Relaxed structures: KLiH2O2

Biaxial strain was applied to KLiH2O2 in the (100) plane. Positive strain is tensile. Indices refer to the conventional cell of the ordered crystal (Pm). The atoms and the rest of the lattice relaxed, so that the only stress is the imposed one.

KLiH2O2 (Pm), unstable to distortion according to a learned potential, relaxed in PBE (VASP):
{"group": "Pm", "cell": {"a": 4.247, "b": 3.609, "c": 5.536, "beta": 108.33}, "sites": [["H", "1a", 0.4949, 0, 0.6004], ["H", "1b", 0.4467, 0.5, 0.3881], ["K", "1a", 0.9094, 0, 0.2078], ["Li", "1b", 0.3466, 0.5, 0.8637], ["O", "1a", 0.39, 0, 0.7335], ["O", "1b", 0.4123, 0.5, 0.2065]]}

KLiH2O2 (Pm), -1% biaxial strain in the (100) plane, relaxed in PBE (VASP):
{"group": "Pm", "cell": {"a": 4.272, "b": 3.573, "c": 5.481, "beta": 107.89}, "sites": [["H", "1a", 0.4914, 0, 0.5935], ["H", "1b", 0.4439, 0.5, 0.3924], ["K", "1a", 0.9088, 0, 0.2078], ["Li", "1b", 0.3488, 0.5, 0.8645], ["O", "1a", 0.3937, 0, 0.7322], ["O", "1b", 0.4133, 0.5, 0.2096]]}

KLiH2O2 (Pm), -2% biaxial strain in the (100) plane, relaxed in PBE (VASP):
{"group": "Pm", "cell": {"a": 4.298, "b": 3.537, "c": 5.425, "beta": 107.43}, "sites": [["H", "1a", 0.4873, 0, 0.5864], ["H", "1b", 0.4415, 0.5, 0.3967], ["K", "1a", 0.9083, 0, 0.2076], ["Li", "1b", 0.3512, 0.5, 0.8654], ["O", "1a", 0.3972, 0, 0.731], ["O", "1b", 0.4145, 0.5, 0.2128]]}

KLiH2O2 (Pm), -3% biaxial strain in the (100) plane, relaxed in PBE (VASP):
{"group": "Pm", "cell": {"a": 4.323, "b": 3.501, "c": 5.37, "beta": 107.22}, "sites": [["H", "1a", 0.4825, 0, 0.5797], ["H", "1b", 0.4419, 0.5, 0.4016], ["K", "1a", 0.9082, 0, 0.2075], ["Li", "1b", 0.3518, 0.5, 0.8658], ["O", "1a", 0.3991, 0, 0.7294], ["O", "1b", 0.4165, 0.5, 0.2161]]}

KLiH2O2 (Pm), -3% biaxial strain in the (100) plane, other dimensions held, relaxed in PBE (VASP):
{"group": "Pm", "cell": {"a": 4.235, "b": 3.501, "c": 5.37, "beta": 107.81}, "sites": [["H", "1a", 0.4906, 0, 0.5843], ["H", "1b", 0.4419, 0.5, 0.4008], ["K", "1a", 0.9087, 0, 0.2078], ["Li", "1b", 0.3461, 0.5, 0.8637], ["O", "1a", 0.3961, 0, 0.7282], ["O", "1b", 0.4167, 0.5, 0.2152]]}
